Relaxed structures: InSb

Biaxial strain was applied to InSb in the (110) plane. Positive strain is tensile. The atoms and the rest of the lattice relaxed, so that the only stress is the imposed one.

InSb (F-43m), relaxed in r2SCAN (VASP):
{"group": "F-43m", "cell": {"a": 6.558}, "sites": [["In", "4a", 0, 0, 0], ["Sb", "4c", 0.25, 0.25, 0.25]]}

InSb (F-43m), relaxed in SG4 (VASP):
{"group": "F-43m", "cell": {"a": 6.515}, "sites": [["In", "4a", 0, 0, 0], ["Sb", "4d", 0.25, 0.25, 0.75]]}

InSb (F-43m), relaxed in TPSS (VASP):
{"group": "F-43m", "cell": {"a": 6.597}, "sites": [["In", "4a", 0, 0, 0], ["Sb", "4c", 0.25, 0.25, 0.25]]}

InSb (F-43m), relaxed in HSE06 (VASP):
{"group": "F-43m", "cell": {"a": 6.543}, "sites": [["In", "4a", 0, 0, 0], ["Sb", "4c", 0.25, 0.25, 0.25]]}

InSb (F-43m), -1.6% biaxial strain in the (110) plane, relaxed in r2SCAN (VASP):
{"group": "Imm2", "cell": {"a": 4.564, "b": 4.689, "c": 6.454}, "sites": [["In", "2a", 0, 0, 0.0023], ["Sb", "2b", 0, 0.5, 0.2477]]}

InSb (F-43m), -1.6% biaxial strain in the (110) plane, relaxed in PBEsol (GPAW):
{"group": "Imm2", "cell": {"a": 4.52, "b": 4.651, "c": 6.392}, "sites": [["In", "2a", 0, 0, 0.0026], ["Sb", "2b", 0, 0.5, 0.2474]]}

InSb (F-43m), -1.6% biaxial strain in the (110) plane, relaxed in SG4 (VASP):
{"group": "Imm2", "cell": {"a": 4.533, "b": 4.666, "c": 6.411}, "sites": [["In", "2a", 0, 0, 0.9973], ["Sb", "2b", 0, 0.5, 0.7527]]}

InSb (F-43m), -1.6% biaxial strain in the (110) plane, relaxed in LDA (VASP):
{"group": "Imm2", "cell": {"a": 4.495, "b": 4.625, "c": 6.357}, "sites": [["In", "2a", 0, 0, 0.9974], ["Sb", "2b", 0, 0.5, 0.7526]]}

InSb (F-43m), -1.6% biaxial strain in the (110) plane, relaxed in TPSS (VASP):
{"group": "Imm2", "cell": {"a": 4.59, "b": 4.719, "c": 6.491}, "sites": [["In", "2a", 0, 0, 0.9975], ["Sb", "2b", 0, 0.5, 0.7525]]}

InSb (F-43m), -1.6% biaxial strain in the (110) plane, relaxed in HSE06 (VASP):
{"group": "Imm2", "cell": {"a": 4.551, "b": 4.673, "c": 6.436}, "sites": [["In", "2a", 0, 0, 0.9977], ["Sb", "2b", 0, 0.5, 0.7523]]}

InSb (F-43m), -0.8% biaxial strain in the (110) plane, relaxed in r2SCAN (VASP):
{"group": "Imm2", "cell": {"a": 4.601, "b": 4.661, "c": 6.506}, "sites": [["In", "2a", 0, 0, 0.9989], ["Sb", "2b", 0, 0.5, 0.7511]]}

InSb (F-43m), -0.8% biaxial strain in the (110) plane, relaxed in PBEsol (GPAW):
{"group": "Imm2", "cell": {"a": 4.557, "b": 4.622, "c": 6.444}, "sites": [["In", "2a", 0, 0, 0.9987], ["Sb", "2b", 0, 0.5, 0.7513]]}

InSb (F-43m), -0.8% biaxial strain in the (110) plane, relaxed in SG4 (VASP):
{"group": "Imm2", "cell": {"a": 4.57, "b": 4.636, "c": 6.463}, "sites": [["In", "2a", 0, 0, 0.0013], ["Sb", "2b", 0, 0.5, 0.2487]]}

InSb (F-43m), -0.8% biaxial strain in the (110) plane, relaxed in LDA (VASP):
{"group": "Imm2", "cell": {"a": 4.531, "b": 4.596, "c": 6.408}, "sites": [["In", "2a", 0, 0, 0.9987], ["Sb", "2b", 0, 0.5, 0.7513]]}

InSb (F-43m), -0.8% biaxial strain in the (110) plane, relaxed in TPSS (VASP):
{"group": "Imm2", "cell": {"a": 4.627, "b": 4.692, "c": 6.544}, "sites": [["In", "2a", 0, 0, 0.9988], ["Sb", "2b", 0, 0.5, 0.7512]]}

InSb (F-43m), -0.8% biaxial strain in the (110) plane, relaxed in HSE06 (VASP):
{"group": "Imm2", "cell": {"a": 4.588, "b": 4.649, "c": 6.489}, "sites": [["In", "2a", 0, 0, 0.9989], ["Sb", "2b", 0, 0.5, 0.7511]]}

InSb (F-43m), +0.8% biaxial strain in the (110) plane, relaxed in r2SCAN (VASP):
{"group": "Imm2", "cell": {"a": 4.612, "b": 4.675, "c": 6.611}, "sites": [["In", "2a", 0, 0, 0.9989], ["Sb", "2b", 0, 0.5, 0.7511]]}

InSb (F-43m), +0.8% biaxial strain in the (110) plane, relaxed in PBEsol (GPAW):
{"group": "Imm2", "cell": {"a": 4.566, "b": 4.63, "c": 6.548}, "sites": [["In", "2a", 0, 0, 0.9988], ["Sb", "2b", 0, 0.5, 0.7512]]}

InSb (F-43m), +0.8% biaxial strain in the (110) plane, relaxed in SG4 (VASP):
{"group": "Imm2", "cell": {"a": 4.578, "b": 4.644, "c": 6.567}, "sites": [["In", "2a", 0, 0, 0.0013], ["Sb", "2b", 0, 0.5, 0.2487]]}

InSb (F-43m), +0.8% biaxial strain in the (110) plane, relaxed in LDA (VASP):
{"group": "Imm2", "cell": {"a": 4.539, "b": 4.605, "c": 6.512}, "sites": [["In", "2a", 0, 0, 0.0013], ["Sb", "2b", 0, 0.5, 0.2487]]}

InSb (F-43m), +0.8% biaxial strain in the (110) plane, relaxed in TPSS (VASP):
{"group": "Imm2", "cell": {"a": 4.638, "b": 4.702, "c": 6.65}, "sites": [["In", "2a", 0, 0, 0.0011], ["Sb", "2b", 0, 0.5, 0.2489]]}

InSb (F-43m), +0.8% biaxial strain in the (110) plane, relaxed in HSE06 (VASP) (doubtful: the k-mesh, or the interpolation on it, may be too coarse):
{"group": "Imm2", "cell": {"a": 4.601, "b": 4.662, "c": 6.593}, "sites": [["In", "2a", 0, 0, 0.9995], ["Sb", "2b", 0, 0.5, 0.7505]]}

InSb (F-43m), +1.6% biaxial strain in the (110) plane, relaxed in r2SCAN (VASP):
{"group": "Imm2", "cell": {"a": 4.59, "b": 4.712, "c": 6.664}, "sites": [["In", "2a", 0, 0, 0.9979], ["Sb", "2b", 0, 0.5, 0.7521]]}

InSb (F-43m), +1.6% biaxial strain in the (110) plane, relaxed in PBEsol (GPAW):
{"group": "Imm2", "cell": {"a": 4.542, "b": 4.667, "c": 6.6}, "sites": [["In", "2a", 0, 0, 0.9978], ["Sb", "2b", 0, 0.5, 0.7522]]}

InSb (F-43m), +1.6% biaxial strain in the (110) plane, relaxed in SG4 (VASP):
{"group": "Imm2", "cell": {"a": 4.553, "b": 4.68, "c": 6.619}, "sites": [["In", "2a", 0, 0, 0.9977], ["Sb", "2b", 0, 0.5, 0.7523]]}

InSb (F-43m), +1.6% biaxial strain in the (110) plane, relaxed in LDA (VASP):
{"group": "Imm2", "cell": {"a": 4.515, "b": 4.641, "c": 6.564}, "sites": [["In", "2a", 0, 0, 0.9977], ["Sb", "2b", 0, 0.5, 0.7523]]}

InSb (F-43m), +1.6% biaxial strain in the (110) plane, relaxed in TPSS (VASP):
{"group": "Imm2", "cell": {"a": 4.616, "b": 4.739, "c": 6.702}, "sites": [["In", "2a", 0, 0, 0.998], ["Sb", "2b", 0, 0.5, 0.752]]}

InSb (F-43m), +1.6% biaxial strain in the (110) plane, relaxed in HSE06 (VASP) (doubtful: the k-mesh, or the interpolation on it, may be too coarse):
{"group": "Imm2", "cell": {"a": 4.584, "b": 4.699, "c": 6.646}, "sites": [["In", "2a", 0, 0, 0.999], ["Sb", "2b", 0, 0.5, 0.751]]}

InSb (F-43m), +1.6% biaxial strain in the (110) plane, other dimensions held, relaxed in r2SCAN (VASP):
{"group": "Imm2", "cell": {"a": 4.638, "b": 4.712, "c": 6.664}, "sites": [["In", "2a", 0, 0, 0.9988], ["Sb", "2b", 0, 0.5, 0.7512]]}

InSb (F-43m), +1.6% biaxial strain in the (110) plane, other dimensions held, relaxed in PBEsol (GPAW):
{"group": "Imm2", "cell": {"a": 4.594, "b": 4.667, "c": 6.6}, "sites": [["In", "2a", 0, 0, 0.9987], ["Sb", "2b", 0, 0.5, 0.7513]]}

InSb (F-43m), +1.6% biaxial strain in the (110) plane, other dimensions held, relaxed in SG4 (VASP):
{"group": "Imm2", "cell": {"a": 4.607, "b": 4.68, "c": 6.619}, "sites": [["In", "2a", 0, 0, 0.9987], ["Sb", "2b", 0, 0.5, 0.7513]]}

InSb (F-43m), +1.6% biaxial strain in the (110) plane, other dimensions held, relaxed in LDA (VASP):
{"group": "Imm2", "cell": {"a": 4.568, "b": 4.641, "c": 6.564}, "sites": [["In", "2a", 0, 0, 0.9987], ["Sb", "2b", 0, 0.5, 0.7513]]}

InSb (F-43m), +1.6% biaxial strain in the (110) plane, other dimensions held, relaxed in TPSS (VASP):
{"group": "Imm2", "cell": {"a": 4.665, "b": 4.739, "c": 6.702}, "sites": [["In", "2a", 0, 0, 0.9988], ["Sb", "2b", 0, 0.5, 0.7512]]}

InSb (F-43m), +1.6% biaxial strain in the (110) plane, other dimensions held, relaxed in HSE06 (VASP) (doubtful: the k-mesh, or the interpolation on it, may be too coarse):
{"group": "Imm2", "cell": {"a": 4.625, "b": 4.699, "c": 6.646}, "sites": [["In", "2a", 0, 0, 0.9996], ["Sb", "2b", 0, 0.5, 0.7504]]}
